Co3Ni4Cu3 (P3m1)

The starting structure is that of Ni (P6_3/mmc), with 3/10 of the Ni replaced by Co and 3/10 of the Ni replaced by Cu in one ordered arrangement.

The geometry is from PBEsol (420 eV cutoff) under symmetry constraints. Single-point runs followed with r2SCAN. Values from the machine-learned potential PET-OMat-S follow a separate relaxation.

Computing times, on virtual CPUs of a shared Intel Xeon (Granite Rapids) server
Method | k-points | One run
PBEsol | 14×14×2 | 45 s on 16 CPUs
r2SCAN | 14×14×2 | 5 min on 2 CPUs
PET-OMat-S | n/a | under 1 s on 1 CPU
One run is the wall time to compute the 10-atom cell from scratch, at fixed geometry with those k-points, plus any analysis of its bands, orbitals and charges, which differs between methods.

The density of states is a broadened average over interpolated bands, and can be 20% or more from the value at the Fermi level itself. Bulk Co3Ni4Cu3 was computed with parallel spins. At its relaxed geometry under PBEsol, the lower of two antiparallel starts ends within 15 meV per magnetic atom, so the true order is left open.

{"space_group": "P3m1 (No. 156)", "abc_angstrom": [2.467, 2.467, 20.223], "angles": [90, 90, 120], "sites": [["Co", "1b", 0.3333, 0.6667, 0.1523], ["Co", "1a", 0, 0, 0.4482], ["Co", "1b", 0.3333, 0.6667, 0.5435], ["Ni", "1a", 0, 0, 0.0552], ["Ni", "1a", 0, 0, 0.2497], ["Ni", "1b", 0.3333, 0.6667, 0.3498], ["Ni", "1a", 0, 0, 0.8515], ["Cu", "1a", 0, 0, 0.6467], ["Cu", "1b", 0.3333, 0.6667, 0.7504], ["Cu", "1b", 0.3333, 0.6667, 0.9527]]}

At 0 K, PET-OMat-S finds no imaginary vibration at the zone centre. In PBEsol it is unstable against its elements.

Property | Method and value
Formation energy (eV/atom) | PBEsol gives 0.022, PET-OMat-S gives 0.022
Bulk modulus (GPa) | PET-OMat-S gives 177
Density of states within 0.4 eV of E_F (states/eV per atom) | PBEsol gives 0.96, r2SCAN gives 0.78